Relaxed structures: Mg2GeSiO6

One point defect at a time was put into Mg2GeSiO6: Si-on-Mg antisite; Si vacancy; Ge vacancy. The perfect cell has 40 atoms. Its lattice was held, and the atoms relaxed.

Mg2GeSiO6 (P21/c), relaxed in r2SCAN:
{"group": "P2_1/c", "cell": {"a": 4.857, "b": 5.034, "c": 8.564, "beta": 124.43}, "sites": [["Ge", "2c", 0, 0, 0.5], ["Mg", "4e", 0.2661, 0.0593, 0.2501], ["O", "4e", 0.1439, 0.0432, 0.7573], ["O", "4e", 0.2577, 0.6912, 0.5576], ["O", "4e", 0.3756, 0.2049, 0.56], ["Si", "2b", 0.5, 0, 0]]}

Mg2GeSiO6 (P21/c), relaxed in PBEsol:
{"group": "P2_1/c", "cell": {"a": 4.876, "b": 5.047, "c": 8.592, "beta": 124.46}, "sites": [["Ge", "2c", 0, 0, 0.5], ["Mg", "4e", 0.2656, 0.0588, 0.25], ["O", "4e", 0.144, 0.0441, 0.7576], ["O", "4e", 0.2575, 0.6905, 0.5576], ["O", "4e", 0.3768, 0.2048, 0.5604], ["Si", "2b", 0.5, 0, 0]]}

Mg2GeSiO6 (P21/c), relaxed in r2SCAN+D3(BJ):
{"group": "P2_1/c", "cell": {"a": 4.84, "b": 5.02, "c": 8.534, "beta": 124.43}, "sites": [["Ge", "2c", 0, 0, 0.5], ["Mg", "4e", 0.2664, 0.06, 0.2501], ["O", "4e", 0.1435, 0.0432, 0.7573], ["O", "4e", 0.2575, 0.6908, 0.5578], ["O", "4e", 0.3761, 0.2045, 0.5601], ["Si", "2b", 0.5, 0, 0]]}

A neutral Si-on-Mg antisite in Mg2GeSiO6 (P21/c), 40-atom cell, relaxed in r2SCAN:
40
Lattice="-4.8571 5.0339 -0.0054 -4.8571 -5.0339 -0.0054 0.0077 0 7.0639" pbc="T T T"
Si -7.295 0.061 0.006
Ge -4.844 2.506 0.024
O -8.697 -0.991 0.428
O -3.918 -1.019 0.406
O -3.344 1.44 0.444
O -8.174 1.488 0.426
Mg -4.888 -4.783 1.743
Mg -2.504 -2.19 1.712
O -1.969 -0.253 1.743
O -6.698 -0.194 1.697
O -5.44 -2.697 1.805
Mg -7.398 -2.196 1.762
Mg -4.729 0.271 1.767
O -5.407 2.301 1.819
O -3.914 3.995 3.049
O -3.343 -3.404 3.108
O -3.424 1.534 3.103
O -4.025 -1.027 3.177
Si -4.835 -2.555 3.506
Ge -7.294 0.084 3.483
Si -4.854 2.534 3.487
Ge -2.419 0.037 3.594
O -5.615 -4.114 3.764
O -6.389 -1.522 3.967
O -5.739 1.064 3.975
O -6.251 3.492 3.955
O -4.376 -2.379 5.242
O -4.2 2.832 5.236
Si -7.208 -2.518 5.265
Mg -4.917 -0.307 5.264
O -7.845 0.256 5.332
Mg -7.226 2.287 5.277
Mg -4.95 4.786 5.285
O -2.968 -0.067 5.373
O -6.427 -1.437 6.572
O -5.798 0.965 6.635
O -1.506 -1.546 6.692
O -0.866 0.816 6.832
Si -2.428 -0.012 7.044
Ge -4.864 -2.573 7.055

A neutral Si-on-Mg antisite in Mg2GeSiO6 (P21/c), 40-atom cell, relaxed in PBEsol:
40
Lattice="-4.8762 5.0466 -0.005 -4.8762 -5.0466 -0.005 0.0072 0 7.0841" pbc="T T T"
Si -7.324 0.056 0.004
Ge -4.865 2.516 0.021
O -8.734 -0.988 0.427
O -3.928 -1.012 0.41
O -8.206 1.493 0.43
O -3.347 1.453 0.443
Mg -4.899 -4.791 1.748
Mg -2.511 -2.201 1.72
O -1.968 -0.253 1.743
O -6.729 -0.198 1.701
O -5.459 -2.711 1.812
Mg -7.423 -2.203 1.767
Mg -4.758 0.273 1.77
O -5.426 2.302 1.828
O -3.36 -3.411 3.121
O -3.428 1.548 3.121
O -3.936 4.007 3.06
O -4.039 -1.025 3.179
Si -4.86 -2.555 3.518
Ge -7.323 0.079 3.497
Si -4.873 2.54 3.504
Ge -2.431 0.029 3.597
O -5.644 -4.118 3.79
O -6.403 -1.535 3.967
O -5.759 1.065 3.988
O -6.284 3.499 3.967
O -4.236 2.83 5.247
Si -7.236 -2.57 5.28
O -4.388 -2.375 5.256
Mg -4.942 -0.306 5.284
Mg -7.257 2.29 5.292
Mg -4.963 4.796 5.3
O -2.986 -0.045 5.389
O -7.873 0.255 5.351
O -6.443 -1.44 6.6
O -1.521 -1.546 6.707
O -5.821 0.966 6.658
O -0.873 0.823 6.839
Ge -4.884 -2.572 7.075
Si -2.438 -0.013 7.067

A neutral Si-on-Mg antisite in Mg2GeSiO6 (P21/c), 40-atom cell, relaxed in r2SCAN+D3(BJ):
40
Lattice="-4.8399 5.0201 -0.0052 -4.8399 -5.0201 -0.0052 0.0076 0 7.0387" pbc="T T T"
Si -7.27 0.061 0.006
Ge -4.828 2.5 0.024
O -8.668 -0.986 0.427
O -3.906 -1.013 0.405
O -3.33 1.44 0.442
O -8.143 1.487 0.426
Mg -4.868 -4.766 1.738
Mg -2.498 -2.18 1.708
O -1.96 -0.251 1.737
O -6.672 -0.194 1.691
O -5.423 -2.689 1.799
Mg -7.372 -2.188 1.755
Mg -4.711 0.274 1.762
O -5.391 2.294 1.813
O -3.901 3.986 3.038
O -3.33 -3.394 3.096
O -3.41 1.532 3.091
O -4.01 -1.023 3.164
Si -4.82 -2.547 3.494
Ge -7.268 0.083 3.471
Si -4.837 2.527 3.475
Ge -2.41 0.038 3.582
O -5.592 -4.105 3.751
O -6.231 3.48 3.942
O -6.366 -1.52 3.952
O -5.716 1.059 3.962
Si -7.183 -2.518 5.246
O -4.359 -2.373 5.224
Mg -4.901 -0.309 5.247
O -4.182 2.823 5.218
O -7.819 0.255 5.313
Mg -7.201 2.277 5.259
Mg -4.934 4.769 5.267
O -2.961 -0.067 5.354
O -6.406 -1.437 6.549
O -5.776 0.961 6.61
O -1.501 -1.542 6.665
O -0.86 0.813 6.807
Ge -4.849 -2.565 7.029
Si -2.42 -0.012 7.02

A neutral Si vacancy in Mg2GeSiO6 (P21/c), 40-atom cell, spin-polarized, relaxed in r2SCAN:
39
Lattice="-4.8571 5.0339 -0.0054 -4.8571 -5.0339 -0.0054 0.0077 0 7.0639" pbc="T T T"
Ge -4.857 -2.517 -0.005
Si -7.286 0 -0.008
Si -2.429 0 -0.003
Ge -4.857 2.517 -0.005
O -8.724 -0.956 0.421
O -3.859 -1.016 0.469
O -3.362 1.446 0.464
O -8.16 1.463 0.533
O -5.612 -2.818 1.594
Mg -7.495 -2.203 1.748
O -6.674 -0.313 1.708
O -1.845 -0.204 1.656
Mg -4.775 0.315 1.767
O -5.406 2.295 1.795
Mg -2.535 -2.136 1.886
Mg -4.846 -4.635 2.024
O -8.212 1.432 2.928
O -3.894 -0.915 3.095
O -3.968 3.995 3.126
O -3.369 1.631 3.186
Ge -7.282 0 3.524
Ge -2.425 0 3.529
Si -4.853 2.517 3.527
O -5.738 1.039 3.928
O -6.338 3.403 3.867
O -0.956 0.915 3.963
O -6.352 -1.432 4.12
Mg -4.861 -0.399 5.029
Mg -2.314 2.136 5.173
O -7.889 0.313 5.34
Mg -7.069 2.203 5.3
O -4.3 2.739 5.258
Mg -4.931 4.719 5.287
O -3.004 0.204 5.403
O -4.094 -2.216 5.46
O -6.404 -1.463 6.515
O -1.487 -1.446 6.594
O -5.839 0.956 6.627
O -0.991 1.016 6.589

A neutral Si vacancy in Mg2GeSiO6 (P21/c), 40-atom cell, spin-polarized, relaxed in PBEsol:
39
Lattice="-4.8762 5.0466 -0.005 -4.8762 -5.0466 -0.005 0.0072 0 7.0841" pbc="T T T"
Ge -4.876 -2.523 -0.005
Si -7.314 0 -0.007
Si -2.438 0 -0.002
Ge -4.876 2.523 -0.005
O -8.785 -0.945 0.418
O -3.856 -1.003 0.484
O -8.182 1.472 0.496
O -3.362 1.46 0.478
O -5.568 -2.808 1.622
O -6.727 -0.288 1.68
O -1.838 -0.215 1.669
Mg -4.826 0.315 1.728
Mg -7.445 -2.216 1.774
O -5.44 2.29 1.806
Mg -2.563 -2.19 1.886
Mg -4.819 -4.633 2.001
O -8.24 1.441 3.028
O -3.92 -0.897 3.076
O -4.002 3.995 3.124
O -3.373 1.632 3.188
Ge -7.311 0 3.535
Ge -2.434 0 3.54
Si -4.873 2.523 3.537
O -5.743 1.052 3.95
O -6.372 3.414 3.886
O -6.382 -1.441 4.041
O -0.949 0.897 4.003
Mg -4.926 -0.413 5.073
Mg -2.306 2.19 5.193
Mg -7.176 2.216 5.295
O -4.305 2.756 5.269
Mg -4.919 4.731 5.347
O -3.031 0.215 5.41
O -7.895 0.288 5.389
O -4.177 -2.238 5.452
O -6.439 -1.472 6.573
O -1.507 -1.46 6.601
O -1.013 1.003 6.595
O -5.836 0.945 6.651

A neutral Si vacancy in Mg2GeSiO6 (P21/c), 40-atom cell, spin-polarized, relaxed in r2SCAN+D3(BJ):
39
Lattice="-4.8399 5.0201 -0.0052 -4.8399 -5.0201 -0.0052 0.0076 0 7.0387" pbc="T T T"
Ge -4.84 -2.51 -0.005
Si -7.26 0 -0.008
Si -2.42 0 -0.003
Ge -4.84 2.51 -0.005
O -8.7 -0.948 0.421
O -3.848 -1.009 0.468
O -3.345 1.447 0.461
O -8.128 1.464 0.532
O -5.59 -2.809 1.595
Mg -7.465 -2.195 1.744
O -6.65 -0.31 1.702
O -1.837 -0.204 1.653
Mg -4.758 0.317 1.761
O -5.391 2.289 1.79
Mg -2.529 -2.128 1.875
Mg -4.824 -4.623 2.007
O -8.186 1.435 2.921
O -3.886 -0.919 3.084
O -3.954 3.985 3.112
O -3.357 1.623 3.17
Ge -7.256 0 3.512
Ge -2.416 0 3.517
Si -4.836 2.51 3.514
O -0.946 0.919 3.949
O -5.718 1.035 3.916
O -6.315 3.397 3.859
O -6.326 -1.435 4.102
Mg -4.848 -0.397 5.021
Mg -2.304 2.128 5.158
O -4.281 2.731 5.238
O -7.862 0.31 5.321
Mg -7.047 2.195 5.279
Mg -4.914 4.703 5.268
O -4.082 -2.211 5.433
O -2.995 0.204 5.38
O -6.384 -1.464 6.491
O -1.487 -1.447 6.572
O -5.812 0.948 6.602
O -0.984 1.009 6.565

A neutral Ge vacancy in Mg2GeSiO6 (P21/c), 40-atom cell, spin-polarized, relaxed in r2SCAN:
39
Lattice="-4.8571 5.0339 -0.0054 -4.8571 -5.0339 -0.0054 0.0077 0 7.0639" pbc="T T T"
Ge -4.857 -2.517 -0.005
Si -7.286 0 -0.008
Si -2.429 0 -0.003
Ge -4.857 2.517 -0.005
O -8.695 -1.022 0.442
O -8.234 1.46 0.428
O -3.335 1.414 0.507
O -3.865 -1.022 0.59
O -1.655 -0.26 1.476
O -6.721 -0.212 1.696
Mg -4.632 -4.723 1.766
O -5.469 -2.843 1.845
Mg -7.367 -2.201 1.785
O -5.438 2.341 1.763
Mg -4.725 0.386 1.933
Mg -2.41 -2.01 2.147
O -4.012 -1.131 2.98
O -3.385 -3.478 3.138
O -3.462 1.652 3.114
O -3.992 4.086 3.177
Si -4.853 -2.517 3.527
Ge -7.282 0 3.524
Si -4.853 2.517 3.527
O -6.322 -1.555 3.915
O -5.714 0.948 3.877
O -6.244 3.382 3.94
O -5.694 -3.903 4.073
Mg -2.439 2.01 4.912
Mg -4.982 4.648 5.121
O -4.238 -2.191 5.208
Mg -5.075 -0.311 5.287
Mg -7.197 2.201 5.263
O -4.268 2.693 5.29
O -7.843 0.212 5.352
O -3.195 0.26 5.583
O -0.984 1.022 6.468
O -6.33 -1.46 6.62
O -1.514 -1.414 6.552
O -5.868 1.022 6.605

A neutral Ge vacancy in Mg2GeSiO6 (P21/c), 40-atom cell, spin-polarized, relaxed in PBEsol:
39
Lattice="-4.8762 5.0466 -0.005 -4.8762 -5.0466 -0.005 0.0072 0 7.0841" pbc="T T T"
Ge -4.876 -2.523 -0.005
Si -7.314 0 -0.007
Si -2.438 0 -0.002
Ge -4.876 2.523 -0.005
O -8.736 -1.011 0.446
O -8.254 1.47 0.437
O -3.358 1.437 0.536
O -3.881 -1.012 0.557
O -1.702 -0.246 1.492
O -6.737 -0.218 1.7
Mg -4.707 -4.744 1.787
O -5.479 -2.83 1.834
Mg -7.381 -2.208 1.781
O -5.47 2.343 1.786
Mg -4.728 0.358 1.924
Mg -2.447 -2.005 2.132
O -4.04 -1.14 3.017
O -3.384 -3.488 3.145
O -3.482 1.639 3.119
O -4.005 4.075 3.165
Si -4.873 -2.523 3.537
Ge -7.311 0 3.535
Si -4.873 2.523 3.537
O -6.361 -1.558 3.929
O -5.74 0.972 3.909
O -6.264 3.408 3.955
O -5.705 -3.907 4.058
Mg -2.422 2.005 4.947
Mg -5.017 4.689 5.15
O -4.266 -2.216 5.241
Mg -5.038 -0.303 5.287
Mg -7.24 2.208 5.288
O -4.275 2.703 5.288
O -7.884 0.218 5.369
O -3.167 0.246 5.587
O -1.511 -1.437 6.543
O -0.988 1.012 6.522
O -6.368 -1.47 6.632
O -5.886 1.011 6.624

A neutral Ge vacancy in Mg2GeSiO6 (P21/c), 40-atom cell, spin-polarized, relaxed in r2SCAN+D3(BJ):
39
Lattice="-4.8399 5.0201 -0.0052 -4.8399 -5.0201 -0.0052 0.0076 0 7.0387" pbc="T T T"
Ge -4.84 -2.51 -0.005
Si -7.26 0 -0.008
Si -2.42 0 -0.003
Ge -4.84 2.51 -0.005
O -8.669 -1.013 0.441
O -8.196 1.464 0.429
O -3.32 1.416 0.502
O -3.857 -1.013 0.585
O -1.654 -0.259 1.479
O -6.693 -0.212 1.691
Mg -4.62 -4.708 1.761
O -5.449 -2.831 1.838
Mg -7.341 -2.193 1.777
O -5.419 2.333 1.759
Mg -4.704 0.386 1.923
Mg -2.407 -2.011 2.126
O -3.994 -1.124 2.972
O -3.374 -3.47 3.125
O -3.444 1.644 3.103
O -3.978 4.072 3.161
Si -4.836 -2.51 3.514
Ge -7.256 0 3.512
Si -4.836 2.51 3.514
O -6.298 -1.55 3.904
O -5.694 0.948 3.867
O -6.228 3.376 3.925
O -5.678 -3.896 4.056
Mg -2.426 2.011 4.908
Mg -4.968 4.634 5.105
O -4.223 -2.189 5.19
Mg -7.171 2.193 5.246
Mg -5.052 -0.312 5.268
O -7.819 0.212 5.332
O -4.253 2.688 5.27
O -3.178 0.259 5.554
O -0.975 1.013 6.449
O -1.512 -1.416 6.532
O -6.316 -1.464 6.594
O -5.843 1.013 6.582
